Relaxed structures: BaMg2Ag2Ga2

Films of BaMg2Ag2Ga2 with (10-11) faces were cut to different thicknesses. Each has the bulk's composition, and bare surfaces. Indices refer to the conventional cell of the ordered crystal (R-3m). The in-plane lattice was held at the bulk's, and all atoms relaxed.

The (10-11) surface of BaMg2Ag2Ga2 (R-3m), 3.9 Å film, relaxed in r2SCAN:
7
Lattice="9.4323 0.0256 0 -1.1152 4.4236 0 0 0 16.4126" pbc="T T F"
Ag 5.451 3.727 6.412
Ga 1.924 0.485 7.52
Mg 4.693 1.183 7.655
Ba 8.311 2.095 8.206
Mg 2.496 2.982 8.758
Ga 5.265 3.68 8.892
Ag 1.738 0.438 10.001

The (10-11) surface of BaMg2Ag2Ga2 (R-3m), 3.9 Å film, relaxed in PBEsol:
7
Lattice="9.2681 0.0007 0 -1.1074 4.3926 0 0 0 16.4126" pbc="T T F"
Ag 5.395 3.696 6.495
Ga 1.854 0.467 7.443
Mg 4.621 1.165 7.663
Ba 8.16 2.057 8.206
Mg 2.432 2.949 8.75
Ga 5.199 3.647 8.97
Ag 1.657 0.418 9.918

The (10-11) surface of BaMg2Ag2Ga2 (R-3m), 7.8 Å film, relaxed in r2SCAN:
14
Lattice="9.4323 0.0256 0 -1.1152 4.4236 0 0 0 20.2943" pbc="T T F"
Ag 5.727 3.796 6.497
Mg 4.881 1.231 7.159
Ga 2.202 0.555 7.707
Ba 8.557 2.157 8.146
Mg 2.731 3.041 8.682
Ga 5.523 3.745 9.059
Ag 4.995 1.259 9.932
Ag 2.187 0.551 10.362
Ga 0.545 2.49 11.235
Mg 3.336 3.193 11.612
Ba 6.942 4.103 12.148
Ga 4.98 1.256 12.587
Mg 2.301 0.58 13.135
Ag 0.34 2.438 13.797

The (10-11) surface of BaMg2Ag2Ga2 (R-3m), 7.8 Å film, relaxed in PBEsol:
14
Lattice="9.2681 0.0007 0 -1.1074 4.3926 0 0 0 20.2943" pbc="T T F"
Ag 5.651 3.761 6.559
Mg 4.786 1.207 7.148
Ga 2.105 0.531 7.722
Ba 8.367 2.109 8.165
Mg 2.664 3.008 8.7
Ga 5.449 3.71 9.114
Ag 4.905 1.237 9.923
Ag 2.148 0.541 10.371
Ga 0.496 2.461 11.18
Mg 3.281 3.163 11.594
Ba 6.846 4.062 12.13
Ga 4.948 1.247 12.573
Mg 2.266 0.571 13.146
Ag 0.294 2.41 13.735
